Tb11Cr4In9 (Cmmm)

The starting structure is that of Ce11Ni4In9 (Cmmm), with Ce replaced by Tb, and Ni replaced by Cr.

VASP relaxed the atoms and the lattice in PBE, with PBE PAW potentials (Cr_pv, In_d, Tb_3), a 520 eV cutoff, Gaussian smearing of 0.1 eV and 2×2×7 k-points along the computed cell's own vectors. The spins are collinear and spin–orbit coupling is left out, so no moment has an orbital part. An atom's moment is the part within a sphere round it, so the atoms' moments needn't add up to the cell's. In a test, such moments on V to Ni lay typically 0.2 to 0.4 μB from measured ordered moments. In a test, a search of spin orders like the one below ended with antiparallel spins for three in four known antiferromagnets, and with parallel ones for seven in eight ferromagnets.

Computing times, on virtual CPUs of a shared server
Method | k-points | Work | Runs | Total CPU time
PBE (VASP) | 2×2×7 | 1 cell of 24 atoms, relaxed | 10 | 14 h
A total includes any relaxation, mostly from another method's geometry, and further runs for band edges, spin states, other properties or references, whose cells and meshes can differ.

The 4f electrons of Tb are frozen in the core, as in Tb³⁺, so no computed moment includes theirs. By Hund's rules the free ion has 9 μB, from spin and orbit together, and a crystal's field can lower that. The PBE formation energy is against the pure elements, each relaxed by the same method, and has no fitted corrections. In a test on known compounds, such values lay typically 0.05 eV per atom from measured enthalpies, and over 0.18 in one case of ten. It doesn't show whether the crystal is stable against other compounds.

The crystal is orthorhombic (Cmmm). Its 24-atom cell in fractional coordinates:
a, b, c = 13.268, 13.268, 3.722 Å; α, β, γ = 90°, 90°, 112.68°
Cr 0.4496 0.2518 0.5
Cr 0.5504 0.7482 0.5
Cr 0.2518 0.4496 0.5
Cr 0.7482 0.5504 0.5
In 0.3708 0.8405 0.5
In 0.6292 0.1595 0.5
In 0.8405 0.3708 0.5
In 0.1595 0.6292 0.5
In 0.2182 0.0735 0.5
In 0.7818 0.9265 0.5
In 0.0735 0.2182 0.5
In 0.9265 0.7818 0.5
In 0.5 0.5 0.5
Tb 0.4128 0.0694 0
Tb 0.5872 0.9306 0
Tb 0.0694 0.4128 0
Tb 0.9306 0.5872 0
Tb 0.1622 0.8378 0
Tb 0.8378 0.1622 0
Tb 0.3705 0.6295 0
Tb 0.6295 0.3705 0
Tb 0.3033 0.3033 0
Tb 0.6967 0.6967 0
Tb 0 0 0

Spin moments in μB, without the 4f electrons of Tb, in the same order of atoms:
PBE: 3.21 3.21 −3.21 −3.21 −0.02 −0.02 0.02 0.02 −0.02 −0.02 0.02 0.02 0.00 −0.06 −0.06 0.06 0.06 0.00 0.00 0.00 0.00 0.00 0.00 0.00

Property | Method and value
Net spin moment of the 24-atom cell, without the 4f electrons of Tb | PBE gives 0.00 μB
Formation energy | PBE gives −0.223 eV/atom
Volume | PBE gives 25.19 Å³ per atom

In PBE the state given has antiparallel spins that cancel, and no gap or one of under 0.1 eV. Its spins started with sizes of 3 μB on Cr. The crystal was first relaxed from a start with parallel spins, and two other patterns of signs were then tried at that geometry. The lower lay 5 meV per atom of Cr below the first state, so it was relaxed in its turn and is the one given. The first had parallel spins, with a net moment of 13.41 μB for this cell. So small a difference leaves the true order open. The relaxation kept the symmetry of the atoms and their starting spins. Any distortions of under 0.02 Å were then averaged out.